Relaxed structures: Sn3C2Ge

One point defect at a time was put into Sn3C2Ge: C vacancy; Sn vacancy (2-fold site). The perfect cell has 30 atoms. Its lattice was held, and the atoms relaxed.

Sn3C2Ge (I-4m2), relaxed in LDA:
{"group": "I-4m2", "cell": {"a": 3.273, "c": 21.256}, "sites": [["C", "4e", 0, 0, 0.3013], ["Ge", "2c", 0, 0.5, 0.25], ["Sn", "2a", 0, 0, 0], ["Sn", "4f", 0, 0.5, 0.6336]]}

A neutral C vacancy in Sn3C2Ge (I-4m2), 30-atom cell, relaxed in LDA:
29
Lattice="-3.2725 -6.5451 0 6.5451 -3.2725 0 4.9088 1.6363 10.6278" pbc="T T T"
Sn 3.223 -6.677 0.524
Sn 6.594 -3.141 0.524
Sn 5.103 -6.546 2.818
Sn 1.636 -3.273 2.818
Sn 4.715 -3.271 2.818
Sn 1.452 -6.544 2.876
Sn 1.82 -0.001 2.876
C 4.909 -4.909 4.202
C 4.924 -8.178 4.268
C 1.624 -4.911 4.274
C 1.649 -1.634 4.274
C 4.894 -1.64 4.268
Ge 3.279 -4.967 5.299
Ge 6.539 -4.851 5.299
Ge 0.004 -4.721 5.299
Ge 3.269 -1.824 5.299
Ge 6.545 -1.636 5.322
C 3.168 -6.565 6.419
C 6.511 -6.447 6.435
C 3.306 -3.371 6.435
C 6.649 -3.253 6.419
Sn 8.361 -3.495 7.725
Sn 4.729 0.222 7.725
Sn 4.837 -6.518 7.79
Sn 1.636 -3.273 7.835
Sn 4.981 -3.299 7.79
Sn 8.059 -1.815 10.186
Sn 5.031 -1.457 10.186
Sn 4.909 -4.909 10.333

A neutral Sn vacancy (2-fold site) in Sn3C2Ge (I-4m2), 30-atom cell, relaxed in LDA:
29
Lattice="-3.2725 -6.5451 0 6.5451 -3.2725 0 4.9088 1.6363 10.6278" pbc="T T T"
Sn 3.273 -3.273 0.35
Sn -0.291 -6.713 0.49
Sn 3.563 -6.378 0.49
Sn 5.094 -3.411 2.726
Sn 1.451 -3.134 2.726
Sn 1.636 -6.545 2.761
Sn 5.072 -6.585 2.964
Sn 1.473 0.04 2.964
C 1.608 -4.799 4.014
C 4.937 -1.746 4.014
C 4.875 -4.923 4.294
C 1.67 -1.622 4.294
C 4.909 -8.181 4.408
Ge 3.15 -4.853 5.241
Ge 3.395 -1.692 5.241
Ge 0.109 -4.865 5.325
Ge 6.436 -1.68 5.325
Ge 6.545 -4.909 5.359
C 2.329 -6.536 6.093
C 4.216 -0.009 6.093
C 3.273 -3.273 6.39
C 6.478 -6.543 6.456
C 6.612 -3.274 6.456
Sn 4.719 -6.615 7.775
Sn 4.913 -3.55 7.788
Sn 8.371 -3.203 7.775
Sn 1.632 -2.995 7.788
Sn 8.283 -7.525 10.365
Sn 4.807 -2.293 10.365
